Relaxed structures: MgLaCoAl2

In MgLaCoAl2, every Mg atom was replaced by Li, Zn or Ag. Each began in the structure of MgLaCoAl2, and the atoms and the lattice relaxed within its symmetry.

MgLaCoAl2 (P4/mmm), relaxed in LDA (VASP):
{"group": "P4/mmm", "cell": {"a": 4.513, "c": 4.684}, "sites": [["Al", "2e", 0, 0.5, 0.5], ["Co", "1d", 0.5, 0.5, 0.5], ["La", "1a", 0, 0, 0], ["Mg", "1c", 0.5, 0.5, 0]]}

LiLaCoAl2 (P4/mmm), unstable to distortion according to a learned potential, relaxed in PBEsol (our DFT code):
{"group": "P4/mmm", "cell": {"a": 4.5, "c": 4.659}, "sites": [["Al", "2e", 0, 0.5, 0.5], ["Co", "1d", 0.5, 0.5, 0.5], ["La", "1a", 0, 0, 0], ["Li", "1c", 0.5, 0.5, 0]]}

LiLaCoAl2 (P4/mmm), unstable to distortion according to a learned potential, relaxed in LDA (VASP):
{"group": "P4/mmm", "cell": {"a": 4.462, "c": 4.614}, "sites": [["Al", "2e", 0, 0.5, 0.5], ["Co", "1d", 0.5, 0.5, 0.5], ["La", "1a", 0, 0, 0], ["Li", "1c", 0.5, 0.5, 0]]}

ZnLaCoAl2 (P4/mmm), unstable to distortion according to a learned potential, relaxed in PBEsol (our DFT code):
{"group": "P4/mmm", "cell": {"a": 4.494, "c": 4.616}, "sites": [["Al", "2e", 0, 0.5, 0.5], ["Co", "1d", 0.5, 0.5, 0.5], ["La", "1a", 0, 0, 0], ["Zn", "1c", 0.5, 0.5, 0]]}

ZnLaCoAl2 (P4/mmm), unstable to distortion according to a learned potential, relaxed in LDA (VASP):
{"group": "P4/mmm", "cell": {"a": 4.454, "c": 4.576}, "sites": [["Al", "2e", 0, 0.5, 0.5], ["Co", "1d", 0.5, 0.5, 0.5], ["La", "1a", 0, 0, 0], ["Zn", "1c", 0.5, 0.5, 0]]}

AgLaCoAl2 (P4/mmm), unstable to distortion according to a learned potential, relaxed in PBEsol (our DFT code):
{"group": "P4/mmm", "cell": {"a": 4.466, "c": 4.957}, "sites": [["Ag", "1c", 0.5, 0.5, 0], ["Al", "2e", 0, 0.5, 0.5], ["Co", "1d", 0.5, 0.5, 0.5], ["La", "1a", 0, 0, 0]]}

AgLaCoAl2 (P4/mmm), unstable to distortion according to a learned potential, relaxed in LDA (VASP):
{"group": "P4/mmm", "cell": {"a": 4.425, "c": 4.913}, "sites": [["Ag", "1c", 0.5, 0.5, 0], ["Al", "2e", 0, 0.5, 0.5], ["Co", "1d", 0.5, 0.5, 0.5], ["La", "1a", 0, 0, 0]]}

AgLaCoAl2 (P4/mmm), held on the lattice of MgLaCoAl2, spin-polarized, relaxed in r2SCAN (our DFT code):
{"group": "P4/mmm", "cell": {"a": 4.574, "c": 4.761}, "sites": [["Ag", "1c", 0.5, 0.5, 0], ["Al", "2e", 0, 0.5, 0.5], ["Co", "1d", 0.5, 0.5, 0.5], ["La", "1a", 0, 0, 0]]}

AgLaCoAl2 (P4/mmm), held on the lattice of MgLaCoAl2, spin-polarized, relaxed in PBEsol (our DFT code):
{"group": "P4/mmm", "cell": {"a": 4.552, "c": 4.73}, "sites": [["Ag", "1c", 0.5, 0.5, 0], ["Al", "2e", 0, 0.5, 0.5], ["Co", "1d", 0.5, 0.5, 0.5], ["La", "1a", 0, 0, 0]]}

AgLaCoAl2 (P4/mmm), held on the lattice of MgLaCoAl2, spin-polarized, relaxed in LDA (VASP):
{"group": "P4/mmm", "cell": {"a": 4.513, "c": 4.684}, "sites": [["Ag", "1c", 0.5, 0.5, 0], ["Al", "2e", 0, 0.5, 0.5], ["Co", "1d", 0.5, 0.5, 0.5], ["La", "1a", 0, 0, 0]]}
